Relaxed structures: La2PbTiO6

In La2PbTiO6, every Ti atom was replaced by Zr, Sn or Hf. Each began in the structure of La2PbTiO6, and the atoms and the lattice relaxed within its symmetry.

La2PbTiO6 (R-3), relaxed in PBEsol (VASP):
{"group": "R-3", "cell": {"a": 6.06, "c": 13.897}, "sites": [["La", "6c", 0, 0, 0.2294], ["O", "18f", 0.0153, 0.7468, 0.0847], ["Pb", "3b", 0, 0, 0.5], ["Ti", "3a", 0, 0, 0]]}

La2PbTiO6 (R-3), relaxed in PBE+U (our DFT code):
{"group": "R-3", "cell": {"a": 6.133, "c": 14.241}, "sites": [["La", "6c", 0, 0, 0.2268], ["O", "18f", 0.0125, 0.7457, 0.0843], ["Pb", "3b", 0, 0, 0.5], ["Ti", "3a", 0, 0, 0]]}

La2PbZrO6 (R-3), relaxed in PBEsol (VASP):
{"group": "R-3", "cell": {"a": 6.154, "c": 14.748}, "sites": [["La", "6c", 0, 0, 0.2222], ["O", "18f", 0.0086, 0.7359, 0.0881], ["Pb", "3b", 0, 0, 0.5], ["Zr", "3a", 0, 0, 0]]}

La2PbZrO6 (R-3), relaxed in PBE+U (our DFT code):
{"group": "R-3", "cell": {"a": 6.221, "c": 15.03}, "sites": [["La", "6c", 0, 0, 0.2206], ["O", "18f", 0.0062, 0.7351, 0.0874], ["Pb", "3b", 0, 0, 0.5], ["Zr", "3a", 0, 0, 0]]}

La2PbZrO6 (R-3), relaxed in r2SCAN+rVV10 (our DFT code):
{"group": "R-3", "cell": {"a": 6.173, "c": 14.647}, "sites": [["La", "6c", 0, 0, 0.2262], ["O", "18f", 0.0116, 0.736, 0.0874], ["Pb", "3b", 0, 0, 0.5], ["Zr", "3a", 0, 0, 0]]}

La2PbSnO6 (R-3), relaxed in PBE+U (our DFT code):
{"group": "R-3", "cell": {"a": 6.222, "c": 14.832}, "sites": [["La", "6c", 0, 0, 0.2221], ["O", "18f", 0.0082, 0.7359, 0.087], ["Pb", "3b", 0, 0, 0.5], ["Sn", "3a", 0, 0, 0]]}

La2PbSnO6 (R-3), relaxed in r2SCAN+rVV10 (our DFT code):
{"group": "R-3", "cell": {"a": 6.158, "c": 14.377}, "sites": [["La", "6c", 0, 0, 0.2285], ["O", "18f", 0.0145, 0.7385, 0.0863], ["Pb", "3b", 0, 0, 0.5], ["Sn", "3a", 0, 0, 0]]}

La2PbHfO6 (R-3), relaxed in PBEsol (VASP):
{"group": "R-3", "cell": {"a": 6.14, "c": 14.602}, "sites": [["Hf", "3a", 0, 0, 0], ["La", "6c", 0, 0, 0.2238], ["O", "18f", 0.0093, 0.7373, 0.0873], ["Pb", "3b", 0, 0, 0.5]]}

La2PbHfO6 (R-3), relaxed in PBE+U (our DFT code):
{"group": "R-3", "cell": {"a": 6.214, "c": 14.951}, "sites": [["Hf", "3a", 0, 0, 0], ["La", "6c", 0, 0, 0.2215], ["O", "18f", 0.0066, 0.7357, 0.0869], ["Pb", "3b", 0, 0, 0.5]]}

La2PbHfO6 (R-3), relaxed in r2SCAN+rVV10 (our DFT code):
{"group": "R-3", "cell": {"a": 6.162, "c": 14.537}, "sites": [["Hf", "3a", 0, 0, 0], ["La", "6c", 0, 0, 0.2274], ["O", "18f", 0.0122, 0.7371, 0.0868], ["Pb", "3b", 0, 0, 0.5]]}

La2PbSnO6 (R-3), held on the lattice of La2PbTiO6, relaxed in PBEsol (VASP):
{"group": "R-3", "cell": {"a": 6.06, "c": 13.897}, "sites": [["La", "6c", 0, 0, 0.2323], ["O", "18f", 0.0166, 0.7361, 0.0872], ["Pb", "3b", 0, 0, 0.5], ["Sn", "3a", 0, 0, 0]]}

La2PbSnO6 (R-3), held on the lattice of La2PbTiO6, relaxed in PBE+U (our DFT code):
{"group": "R-3", "cell": {"a": 6.134, "c": 14.242}, "sites": [["La", "6c", 0, 0, 0.2296], ["O", "18f", 0.0142, 0.7356, 0.0866], ["Pb", "3b", 0, 0, 0.5], ["Sn", "3a", 0, 0, 0]]}

La2PbSnO6 (R-3), held on the lattice of La2PbTiO6, relaxed in r2SCAN+rVV10 (our DFT code):
{"group": "R-3", "cell": {"a": 6.069, "c": 13.865}, "sites": [["La", "6c", 0, 0, 0.2355], ["O", "18f", 0.0193, 0.7377, 0.086], ["Pb", "3b", 0, 0, 0.5], ["Sn", "3a", 0, 0, 0]]}
